Relaxed structures: SnPtSe4

In SnPtSe4, every Se atom was replaced by S or Te. Each began in the structure of SnPtSe4, and the atoms and the lattice relaxed within its symmetry.

SnPtSe4 (C2/m), relaxed in r2SCAN+rVV10 (VASP):
{"group": "C2/m", "cell": {"a": 11.828, "b": 3.78, "c": 6.517, "beta": 100.84}, "sites": [["Pt", "2a", 0, 0, 0], ["Se", "4i", 0.1192, 0.5, 0.8946], ["Se", "4i", 0.1291, 0, 0.3553], ["Sn", "2d", 0, 0.5, 0.5]]}

SnPtSe4 (C2/m), relaxed in rev-vdW-DF2 (VASP):
{"group": "C2/m", "cell": {"a": 11.616, "b": 3.812, "c": 6.57, "beta": 101.17}, "sites": [["Pt", "2a", 0, 0, 0], ["Se", "4i", 0.1223, 0.5, 0.8972], ["Se", "4i", 0.1331, 0, 0.3551], ["Sn", "2d", 0, 0.5, 0.5]]}

SnPtSe4 (C2/m), relaxed in SCAN+rVV10 (VASP):
{"group": "C2/m", "cell": {"a": 11.88, "b": 3.767, "c": 6.51, "beta": 101.02}, "sites": [["Pt", "2a", 0, 0, 0], ["Se", "4i", 0.1174, 0.5, 0.8968], ["Se", "4i", 0.128, 0, 0.3534], ["Sn", "2d", 0, 0.5, 0.5]]}

SnPtSe4 (C2/m), relaxed in vdW-DF2 (SIESTA):
{"group": "C2/m", "cell": {"a": 12.343, "b": 3.982, "c": 6.875, "beta": 100.95}, "sites": [["Pt", "2a", 0, 0, 0], ["Se", "4i", 0.1205, 0.5, 0.8952], ["Se", "4i", 0.1294, 0, 0.3547], ["Sn", "2d", 0, 0.5, 0.5]]}

SnPtS4 (C2/m), relaxed in r2SCAN+rVV10 (VASP):
{"group": "C2/m", "cell": {"a": 11.404, "b": 3.607, "c": 6.222, "beta": 100.93}, "sites": [["Pt", "2a", 0, 0, 0], ["S", "4i", 0.116, 0.5, 0.894], ["S", "4i", 0.1249, 0, 0.3556], ["Sn", "2d", 0, 0.5, 0.5]]}

SnPtS4 (C2/m), relaxed in SCAN+rVV10 (VASP):
{"group": "C2/m", "cell": {"a": 11.386, "b": 3.596, "c": 6.217, "beta": 100.86}, "sites": [["Pt", "2a", 0, 0, 0], ["S", "4i", 0.1149, 0.5, 0.8947], ["S", "4i", 0.1245, 0, 0.3531], ["Sn", "2d", 0, 0.5, 0.5]]}

SnPtS4 (C2/m), relaxed in vdW-DF2 (SIESTA):
{"group": "C2/m", "cell": {"a": 11.808, "b": 3.775, "c": 6.525, "beta": 101.15}, "sites": [["Pt", "2a", 0, 0, 0], ["S", "4i", 0.1173, 0.5, 0.8961], ["S", "4i", 0.1255, 0, 0.354], ["Sn", "2d", 0, 0.5, 0.5]]}

SnPtTe4 (C2/m), relaxed in r2SCAN+rVV10 (VASP):
{"group": "C2/m", "cell": {"a": 12.367, "b": 4.082, "c": 7.028, "beta": 100.7}, "sites": [["Pt", "2a", 0, 0, 0], ["Sn", "2d", 0, 0.5, 0.5], ["Te", "4i", 0.1216, 0.5, 0.8969], ["Te", "4i", 0.1351, 0, 0.3515]]}

SnPtTe4 (C2/m), relaxed in rev-vdW-DF2 (VASP):
{"group": "C2/m", "cell": {"a": 12.169, "b": 4.099, "c": 7.079, "beta": 101.06}, "sites": [["Pt", "2a", 0, 0, 0], ["Sn", "2d", 0, 0.5, 0.5], ["Te", "4i", 0.125, 0.5, 0.9007], ["Te", "4i", 0.1401, 0, 0.3502]]}

SnPtTe4 (C2/m), relaxed in SCAN+rVV10 (VASP):
{"group": "C2/m", "cell": {"a": 12.231, "b": 4.061, "c": 7.025, "beta": 100.92}, "sites": [["Pt", "2a", 0, 0, 0], ["Sn", "2d", 0, 0.5, 0.5], ["Te", "4i", 0.121, 0.5, 0.9008], ["Te", "4i", 0.1363, 0, 0.347]]}

SnPtTe4 (C2/m), relaxed in vdW-DF2 (SIESTA):
{"group": "C2/m", "cell": {"a": 13.076, "b": 4.316, "c": 7.44, "beta": 100.24}, "sites": [["Pt", "2a", 0, 0, 0], ["Sn", "2d", 0, 0.5, 0.5], ["Te", "4i", 0.1214, 0.5, 0.896], ["Te", "4i", 0.135, 0, 0.3487]]}

SnPtS4 (C2/m), held on the lattice of SnPtSe4, relaxed in r2SCAN+rVV10 (VASP):
{"group": "C2/m", "cell": {"a": 11.829, "b": 3.78, "c": 6.517, "beta": 100.85}, "sites": [["Pt", "2a", 0, 0, 0], ["S", "4i", 0.1069, 0.5, 0.8933], ["S", "4i", 0.1146, 0, 0.3489], ["Sn", "2d", 0, 0.5, 0.5]]}

SnPtS4 (C2/m), held on the lattice of SnPtSe4, relaxed in rev-vdW-DF2 (VASP):
{"group": "C2/m", "cell": {"a": 11.615, "b": 3.812, "c": 6.569, "beta": 101.18}, "sites": [["Pt", "2a", 0, 0, 0], ["S", "4i", 0.1094, 0.5, 0.8962], ["S", "4i", 0.1177, 0, 0.3479], ["Sn", "2d", 0, 0.5, 0.5]]}

SnPtS4 (C2/m), held on the lattice of SnPtSe4, relaxed in SCAN+rVV10 (VASP):
{"group": "C2/m", "cell": {"a": 11.88, "b": 3.767, "c": 6.509, "beta": 101.0}, "sites": [["Pt", "2a", 0, 0, 0], ["S", "4i", 0.1057, 0.5, 0.8955], ["S", "4i", 0.1134, 0, 0.3474], ["Sn", "2d", 0, 0.5, 0.5]]}

SnPtS4 (C2/m), held on the lattice of SnPtSe4, relaxed in vdW-DF2 (SIESTA):
{"group": "C2/m", "cell": {"a": 12.341, "b": 3.983, "c": 6.875, "beta": 100.92}, "sites": [["Pt", "2a", 0, 0, 0], ["S", "4i", 0.1083, 0.5, 0.8964], ["S", "4i", 0.1147, 0, 0.3453], ["Sn", "2d", 0, 0.5, 0.5]]}
